Relaxed structures: Pd2AgZn

In Pd2AgZn, every Pd atom was replaced by Ni, Cu or Au. Each began in the structure of Pd2AgZn, and the atoms and the lattice relaxed within its symmetry.

Pd2AgZn (P4/mmm), relaxed in vdW-DF3-opt2 (Quantum ESPRESSO):
{"group": "P4/mmm", "cell": {"a": 2.949, "c": 6.893}, "sites": [["Ag", "1c", 0.5, 0.5, 0], ["Pd", "2g", 0, 0, 0.2761], ["Zn", "1d", 0.5, 0.5, 0.5]]}

Pd2AgZn (P4/mmm), relaxed in r2SCAN+rVV10 (our DFT code):
{"group": "P4/mmm", "cell": {"a": 2.934, "c": 6.852}, "sites": [["Ag", "1c", 0.5, 0.5, 0], ["Pd", "2g", 0, 0, 0.2767], ["Zn", "1d", 0.5, 0.5, 0.5]]}

Pd2AgZn (P4/mmm), relaxed in HSE03 (our DFT code):
{"group": "P4/mmm", "cell": {"a": 2.993, "c": 6.813}, "sites": [["Ag", "1c", 0.5, 0.5, 0], ["Pd", "2g", 0, 0, 0.2777], ["Zn", "1d", 0.5, 0.5, 0.5]]}

Ni2AgZn (P4/mmm), relaxed in PBEsol (our DFT code):
{"group": "P4/mmm", "cell": {"a": 2.808, "c": 6.314}, "sites": [["Ag", "1c", 0.5, 0.5, 0], ["Ni", "2g", 0, 0, 0.2767], ["Zn", "1d", 0.5, 0.5, 0.5]]}

Ni2AgZn (P4/mmm), relaxed in LDA (VASP):
{"group": "P4/mmm", "cell": {"a": 2.779, "c": 6.243}, "sites": [["Ag", "1c", 0.5, 0.5, 0], ["Ni", "2g", 0, 0, 0.2762], ["Zn", "1d", 0.5, 0.5, 0.5]]}

Ni2AgZn (P4/mmm), relaxed in vdW-DF3-opt2 (Quantum ESPRESSO):
{"group": "P4/mmm", "cell": {"a": 2.825, "c": 6.365}, "sites": [["Ag", "1c", 0.5, 0.5, 0], ["Ni", "2g", 0, 0, 0.2778], ["Zn", "1d", 0.5, 0.5, 0.5]]}

Ni2AgZn (P4/mmm), relaxed in r2SCAN+rVV10 (our DFT code):
{"group": "P4/mmm", "cell": {"a": 2.822, "c": 6.259}, "sites": [["Ag", "1c", 0.5, 0.5, 0], ["Ni", "2g", 0, 0, 0.2784], ["Zn", "1d", 0.5, 0.5, 0.5]]}

Ni2AgZn (P4/mmm), relaxed in HSE06 (our DFT code):
{"group": "P4/mmm", "cell": {"a": 2.905, "c": 6.099}, "sites": [["Ag", "1c", 0.5, 0.5, 0], ["Ni", "2g", 0, 0, 0.2801], ["Zn", "1d", 0.5, 0.5, 0.5]]}

Ni2AgZn (P4/mmm), relaxed in HSE03 (our DFT code):
{"group": "P4/mmm", "cell": {"a": 2.902, "c": 6.126}, "sites": [["Ag", "1c", 0.5, 0.5, 0], ["Ni", "2g", 0, 0, 0.2801], ["Zn", "1d", 0.5, 0.5, 0.5]]}

Cu2AgZn (P4/mmm), unstable to distortion according to a learned potential, relaxed in r2SCAN (our DFT code):
{"group": "P4/mmm", "cell": {"a": 2.949, "c": 6.168}, "sites": [["Ag", "1c", 0.5, 0.5, 0], ["Cu", "2g", 0, 0, 0.2751], ["Zn", "1d", 0.5, 0.5, 0.5]]}

Cu2AgZn (P4/mmm), unstable to distortion according to a learned potential, relaxed in PBEsol (our DFT code):
{"group": "P4/mmm", "cell": {"a": 2.936, "c": 6.112}, "sites": [["Ag", "1c", 0.5, 0.5, 0], ["Cu", "2g", 0, 0, 0.2736], ["Zn", "1d", 0.5, 0.5, 0.5]]}

Cu2AgZn (P4/mmm), unstable to distortion according to a learned potential, relaxed in LDA (VASP):
{"group": "P4/mmm", "cell": {"a": 2.905, "c": 6.04}, "sites": [["Ag", "1c", 0.5, 0.5, 0], ["Cu", "2g", 0, 0, 0.2734], ["Zn", "1d", 0.5, 0.5, 0.5]]}

Cu2AgZn (P4/mmm), unstable to distortion according to a learned potential, relaxed in vdW-DF3-opt2 (Quantum ESPRESSO):
{"group": "P4/mmm", "cell": {"a": 2.955, "c": 6.147}, "sites": [["Ag", "1c", 0.5, 0.5, 0], ["Cu", "2g", 0, 0, 0.2746], ["Zn", "1d", 0.5, 0.5, 0.5]]}

Cu2AgZn (P4/mmm), unstable to distortion according to a learned potential, relaxed in r2SCAN+rVV10 (our DFT code):
{"group": "P4/mmm", "cell": {"a": 2.932, "c": 6.146}, "sites": [["Ag", "1c", 0.5, 0.5, 0], ["Cu", "2g", 0, 0, 0.2746], ["Zn", "1d", 0.5, 0.5, 0.5]]}

Cu2AgZn (P4/mmm), unstable to distortion according to a learned potential, relaxed in HSE06 (our DFT code):
{"group": "P4/mmm", "cell": {"a": 2.984, "c": 6.266}, "sites": [["Ag", "1c", 0.5, 0.5, 0], ["Cu", "2g", 0, 0, 0.2721], ["Zn", "1d", 0.5, 0.5, 0.5]]}

Cu2AgZn (P4/mmm), unstable to distortion according to a learned potential, relaxed in HSE03 (our DFT code):
{"group": "P4/mmm", "cell": {"a": 2.989, "c": 6.261}, "sites": [["Ag", "1c", 0.5, 0.5, 0], ["Cu", "2g", 0, 0, 0.2722], ["Zn", "1d", 0.5, 0.5, 0.5]]}

Au2AgZn (P4/mmm), relaxed in LDA (VASP):
{"group": "P4/mmm", "cell": {"a": 2.932, "c": 7.266}, "sites": [["Ag", "1c", 0.5, 0.5, 0], ["Au", "2g", 0, 0, 0.2699], ["Zn", "1d", 0.5, 0.5, 0.5]]}

Au2AgZn (P4/mmm), relaxed in vdW-DF3-opt2 (Quantum ESPRESSO):
{"group": "P4/mmm", "cell": {"a": 3.014, "c": 7.255}, "sites": [["Ag", "1c", 0.5, 0.5, 0], ["Au", "2g", 0, 0, 0.2716], ["Zn", "1d", 0.5, 0.5, 0.5]]}

Au2AgZn (P4/mmm), relaxed in r2SCAN+rVV10 (our DFT code):
{"group": "P4/mmm", "cell": {"a": 2.971, "c": 7.346}, "sites": [["Ag", "1c", 0.5, 0.5, 0], ["Au", "2g", 0, 0, 0.2718], ["Zn", "1d", 0.5, 0.5, 0.5]]}

Au2AgZn (P4/mmm), relaxed in HSE03 (our DFT code):
{"group": "P4/mmm", "cell": {"a": 2.995, "c": 7.478}, "sites": [["Ag", "1c", 0.5, 0.5, 0], ["Au", "2g", 0, 0, 0.271], ["Zn", "1d", 0.5, 0.5, 0.5]]}

Cu2AgZn (P4/mmm), held on the lattice of Pd2AgZn, relaxed in r2SCAN (our DFT code):
{"group": "P4/mmm", "cell": {"a": 2.949, "c": 6.89}, "sites": [["Ag", "1c", 0.5, 0.5, 0], ["Cu", "2g", 0, 0, 0.2755], ["Zn", "1d", 0.5, 0.5, 0.5]]}

Cu2AgZn (P4/mmm), held on the lattice of Pd2AgZn, relaxed in PBEsol (our DFT code):
{"group": "P4/mmm", "cell": {"a": 2.924, "c": 6.841}, "sites": [["Ag", "1c", 0.5, 0.5, 0], ["Cu", "2g", 0, 0, 0.2723], ["Zn", "1d", 0.5, 0.5, 0.5]]}

Cu2AgZn (P4/mmm), held on the lattice of Pd2AgZn, relaxed in LDA (VASP):
{"group": "P4/mmm", "cell": {"a": 2.897, "c": 6.775}, "sites": [["Ag", "1c", 0.5, 0.5, 0], ["Cu", "2g", 0, 0, 0.2718], ["Zn", "1d", 0.5, 0.5, 0.5]]}

Cu2AgZn (P4/mmm), held on the lattice of Pd2AgZn, relaxed in vdW-DF3-opt2 (Quantum ESPRESSO):
{"group": "P4/mmm", "cell": {"a": 2.949, "c": 6.895}, "sites": [["Ag", "1c", 0.5, 0.5, 0], ["Cu", "2g", 0, 0, 0.2735], ["Zn", "1d", 0.5, 0.5, 0.5]]}

Cu2AgZn (P4/mmm), held on the lattice of Pd2AgZn, relaxed in r2SCAN+rVV10 (our DFT code):
{"group": "P4/mmm", "cell": {"a": 2.934, "c": 6.851}, "sites": [["Ag", "1c", 0.5, 0.5, 0], ["Cu", "2g", 0, 0, 0.2746], ["Zn", "1d", 0.5, 0.5, 0.5]]}

Cu2AgZn (P4/mmm), held on the lattice of Pd2AgZn, relaxed in HSE06 (our DFT code):
{"group": "P4/mmm", "cell": {"a": 2.994, "c": 6.794}, "sites": [["Ag", "1c", 0.5, 0.5, 0], ["Cu", "2g", 0, 0, 0.2713], ["Zn", "1d", 0.5, 0.5, 0.5]]}

Cu2AgZn (P4/mmm), held on the lattice of Pd2AgZn, relaxed in HSE03 (our DFT code):
{"group": "P4/mmm", "cell": {"a": 2.993, "c": 6.814}, "sites": [["Ag", "1c", 0.5, 0.5, 0], ["Cu", "2g", 0, 0, 0.2712], ["Zn", "1d", 0.5, 0.5, 0.5]]}
